Relaxed structures: Sr2ScNbO6

In Sr2ScNbO6, every Sr atom was replaced by Ca, Ba or Pb. Each began in the structure of Sr2ScNbO6, and the atoms and the lattice relaxed within its symmetry.

Sr2ScNbO6 (P4/mmm), unstable to distortion according to a learned potential, relaxed in r2SCAN (VASP):
{"group": "P4/mmm", "cell": {"a": 4.051, "c": 8.145}, "sites": [["Nb", "1c", 0.5, 0.5, 0], ["O", "2e", 0, 0.5, 0.5], ["O", "2f", 0, 0.5, 0], ["O", "2h", 0.5, 0.5, 0.2371], ["Sc", "1d", 0.5, 0.5, 0.5], ["Sr", "2g", 0, 0, 0.2777]]}

Sr2ScNbO6 (P4/mmm), unstable to distortion according to a learned potential, relaxed in rSCAN (VASP):
{"group": "P4/mmm", "cell": {"a": 4.06, "c": 8.17}, "sites": [["Nb", "1c", 0.5, 0.5, 0], ["O", "2e", 0, 0.5, 0.5], ["O", "2f", 0, 0.5, 0], ["O", "2h", 0.5, 0.5, 0.2392], ["Sc", "1d", 0.5, 0.5, 0.5], ["Sr", "2g", 0, 0, 0.2796]]}

Sr2ScNbO6 (P4/mmm), unstable to distortion according to a learned potential, relaxed in PBE (CP2K):
{"group": "P4/mmm", "cell": {"a": 4.083, "c": 8.222}, "sites": [["Nb", "1c", 0.5, 0.5, 0], ["O", "2e", 0, 0.5, 0.5], ["O", "2f", 0, 0.5, 0], ["O", "2h", 0.5, 0.5, 0.2374], ["Sc", "1d", 0.5, 0.5, 0.5], ["Sr", "2g", 0, 0, 0.2772]]}

Ca2ScNbO6 (P4/mmm), unstable to distortion according to a learned potential, relaxed in r2SCAN (VASP):
{"group": "P4/mmm", "cell": {"a": 4.004, "c": 8.059}, "sites": [["Ca", "2g", 0, 0, 0.2888], ["Nb", "1c", 0.5, 0.5, 0], ["O", "2e", 0, 0.5, 0.5], ["O", "2f", 0, 0.5, 0], ["O", "2h", 0.5, 0.5, 0.24], ["Sc", "1d", 0.5, 0.5, 0.5]]}

Ca2ScNbO6 (P4/mmm), unstable to distortion according to a learned potential, relaxed in rSCAN (VASP):
{"group": "P4/mmm", "cell": {"a": 4.013, "c": 8.09}, "sites": [["Ca", "2g", 0, 0, 0.2909], ["Nb", "1c", 0.5, 0.5, 0], ["O", "2e", 0, 0.5, 0.5], ["O", "2f", 0, 0.5, 0], ["O", "2h", 0.5, 0.5, 0.242], ["Sc", "1d", 0.5, 0.5, 0.5]]}

Ca2ScNbO6 (P4/mmm), unstable to distortion according to a learned potential, relaxed in PBE (CP2K):
{"group": "P4/mmm", "cell": {"a": 4.034, "c": 8.127}, "sites": [["Ca", "2g", 0, 0, 0.2881], ["Nb", "1c", 0.5, 0.5, 0], ["O", "2e", 0, 0.5, 0.5], ["O", "2f", 0, 0.5, 0], ["O", "2h", 0.5, 0.5, 0.2405], ["Sc", "1d", 0.5, 0.5, 0.5]]}

Ba2ScNbO6 (P4/mmm), unstable to distortion according to a learned potential, relaxed in r2SCAN (VASP):
{"group": "P4/mmm", "cell": {"a": 4.116, "c": 8.305}, "sites": [["Ba", "2g", 0, 0, 0.2693], ["Nb", "1c", 0.5, 0.5, 0], ["O", "2e", 0, 0.5, 0.5], ["O", "2f", 0, 0.5, 0], ["O", "2h", 0.5, 0.5, 0.2334], ["Sc", "1d", 0.5, 0.5, 0.5]]}

Ba2ScNbO6 (P4/mmm), unstable to distortion according to a learned potential, relaxed in rSCAN (VASP):
{"group": "P4/mmm", "cell": {"a": 4.124, "c": 8.319}, "sites": [["Ba", "2g", 0, 0, 0.2707], ["Nb", "1c", 0.5, 0.5, 0], ["O", "2e", 0, 0.5, 0.5], ["O", "2f", 0, 0.5, 0], ["O", "2h", 0.5, 0.5, 0.2358], ["Sc", "1d", 0.5, 0.5, 0.5]]}

Ba2ScNbO6 (P4/mmm), unstable to distortion according to a learned potential, relaxed in PBE (CP2K):
{"group": "P4/mmm", "cell": {"a": 4.154, "c": 8.408}, "sites": [["Ba", "2g", 0, 0, 0.2684], ["Nb", "1c", 0.5, 0.5, 0], ["O", "2e", 0, 0.5, 0.5], ["O", "2f", 0, 0.5, 0], ["O", "2h", 0.5, 0.5, 0.2331], ["Sc", "1d", 0.5, 0.5, 0.5]]}

Pb2ScNbO6 (P4/mmm), unstable to distortion according to a learned potential, relaxed in rSCAN (VASP):
{"group": "P4/mmm", "cell": {"a": 4.061, "c": 8.177}, "sites": [["Nb", "1c", 0.5, 0.5, 0], ["O", "2e", 0, 0.5, 0.5], ["O", "2f", 0, 0.5, 0], ["O", "2h", 0.5, 0.5, 0.2415], ["Pb", "2g", 0, 0, 0.2817], ["Sc", "1d", 0.5, 0.5, 0.5]]}

Pb2ScNbO6 (P4/mmm), unstable to distortion according to a learned potential, relaxed in PBE (CP2K):
{"group": "P4/mmm", "cell": {"a": 4.098, "c": 8.256}, "sites": [["Nb", "1c", 0.5, 0.5, 0], ["O", "2e", 0, 0.5, 0.5], ["O", "2f", 0, 0.5, 0], ["O", "2h", 0.5, 0.5, 0.2388], ["Pb", "2g", 0, 0, 0.2774], ["Sc", "1d", 0.5, 0.5, 0.5]]}

Ca2ScNbO6 (P4/mmm), held on the lattice of Sr2ScNbO6, relaxed in r2SCAN (VASP):
{"group": "P4/mmm", "cell": {"a": 4.051, "c": 8.145}, "sites": [["Ca", "2g", 0, 0, 0.2893], ["Nb", "1c", 0.5, 0.5, 0], ["O", "2e", 0, 0.5, 0.5], ["O", "2f", 0, 0.5, 0], ["O", "2h", 0.5, 0.5, 0.239], ["Sc", "1d", 0.5, 0.5, 0.5]]}

Ca2ScNbO6 (P4/mmm), held on the lattice of Sr2ScNbO6, relaxed in rSCAN (VASP):
{"group": "P4/mmm", "cell": {"a": 4.06, "c": 8.169}, "sites": [["Ca", "2g", 0, 0, 0.2916], ["Nb", "1c", 0.5, 0.5, 0], ["O", "2e", 0, 0.5, 0.5], ["O", "2f", 0, 0.5, 0], ["O", "2h", 0.5, 0.5, 0.2411], ["Sc", "1d", 0.5, 0.5, 0.5]]}

Ca2ScNbO6 (P4/mmm), held on the lattice of Sr2ScNbO6, relaxed in PBE (CP2K):
{"group": "P4/mmm", "cell": {"a": 4.083, "c": 8.222}, "sites": [["Ca", "2g", 0, 0, 0.2885], ["Nb", "1c", 0.5, 0.5, 0], ["O", "2e", 0, 0.5, 0.5], ["O", "2f", 0, 0.5, 0], ["O", "2h", 0.5, 0.5, 0.2393], ["Sc", "1d", 0.5, 0.5, 0.5]]}
